Computed properties of LiScAuTl (F-43m)

This crystal was modelled from LiScAuAl (F-43m) by replacing Al by Tl.

How was it computed?
r2SCAN: meta-GGA DFT (VASP), gave the structure
PBEsol: plane-wave DFT (Quantum ESPRESSO), relaxed for itself

Computing times, on virtual CPUs of a shared Intel Xeon server
Method | k-points | One run
r2SCAN (VASP) | 9×9×9 | not given
PBEsol (Quantum ESPRESSO) | 9×9×9 | not given
MS2 (GPAW) | 9×9×9 | 93 s on 2 CPUs
TASK (GPAW) | 9×9×9 | 64 s on 2 CPUs
SCAN0 (VASP) | 5×5×5 | not given
HSE06 (VASP) | 5×5×5 | not given
One run is the wall time to compute the 4-atom cell from scratch, at fixed geometry with those k-points, plus any analysis of its bands, orbitals and charges, which differs between methods.

Spin-orbit coupling is left out of the gap, though the crystal holds Tl. A mobility here is the drift mobility that phonons alone allow, with no impurities, defects or alloy disorder; a Hall mobility can be 0.6 to 2 times that. It is from the Boltzmann equation at the r2SCAN geometry, with bands fitted to a separate HSE06 run and spin–orbit coupling added. The phonons and couplings are PBEsol's, as the program for them takes no meta-GGA. The phonons are adjusted to match the speeds of sound and zone-centre vibrations of r2SCAN (VASP), and PBEsol's permittivity is lowered by a rule tuned to measured ones. In tests with r2SCAN the mobility was 0.7 to 1.2 times the highest measured one for the purest crystals (Si, Ge, GaAs and InP). Across 33 crystals this ratio was typically 1.3, as it was with PBEsol, and between 0.8 and 5 in four cases out of five. A change of under about 10% can be numerical. For holes, two kinds of valley lie so close in energy that HSE06's usual error could change the mobility greatly.

Where are the atoms?
The crystal is cubic (F-43m). Its primitive cell in JSON:
{"lattice_angstrom": [[0.0, 3.3303, 3.3303], [3.3303, 0.0, 3.3303], [3.3303, 3.3303, 0.0]], "species": ["Li", "Tl", "Sc", "Au"], "fractional": [[0.0, 0.0, 0.0], [0.25, 0.25, 0.25], [0.75, 0.75, 0.75], [0.5, 0.5, 0.5]]}

What is known of its stability?
At 0 K, r2SCAN finds no imaginary vibration at the zone centre, though the machine-learned potential PET-MAD-S 1.6 finds a vibration that is very soft or unstable.

What does the calculation predict?
Band gap (eV): r2SCAN gives 0.25, PBEsol gives 0.17
Formation energy (eV/atom): r2SCAN gives −0.526, PBEsol gives −0.512
Volume per atom (Å³): r2SCAN gives 18.47, PBEsol gives 18.03
Electron mobility at 300 K (mean over directions), in cm²/(V s): r2SCAN gives 121

SCAN0 typically makes a semiconductor's gap 0.7 eV too wide. The hybrid SCAN0 in the program VASP disagrees on the band gap, giving 1.10 eV.